Crystal record: Au2GaBSi2 (P-6m2)

This crystal was built from Cu2GaBSi2 (P-6m2; itself made from LiBC by substitution) by replacing Cu by Au.

The geometry is from PBEsol (VASP, 520 eV cutoff) under symmetry constraints. Values from the machine-learned potential PET-OMAD-S follow a separate relaxation.

Computing times, on virtual CPUs of a shared server
Method | k-points | One run
PBEsol (VASP) | 11×11×6 | 1.9 min on 1 CPU
PET-OMAD-S | n/a | under 1 s on 1 CPU
One run is the wall time to compute the 6-atom cell from scratch, at fixed geometry with those k-points, plus any analysis of its bands, orbitals and charges, which differs between methods.

A machine-learned potential finds that this structure, once disturbed, distorts and gains at least 476 meV per atom. The density of states is a broadened average over interpolated bands, and can be 20% or more from the value at the Fermi level itself.

Property | PBEsol | PET-OMAD-S
Formation energy (eV/atom) | 0.582 | 0.601
Volume per atom (Å³) | 15.79 | 16.09
Density of states at E_F (states/eV per atom) | 0.24 | n/a

It has no band gap in PBEsol.

At 0 K, PET-OMAD-S finds it unstable, with imaginary vibration at the zone centre (down to 194i cm⁻¹). In PBEsol it is unstable against its elements.

The crystal is hexagonal (P-6m2). Its primitive cell in fractional coordinates:
a, b, c = 3.829, 3.829, 7.459 Å; α, β, γ = 90°, 90°, 120°
B 0.3333 0.6667 0.5
Si 0 0 0.5
Si 0.3333 0.6667 0
Au 0.6667 0.3333 0.7339
Au 0.6667 0.3333 0.2661
Ga 0 0 0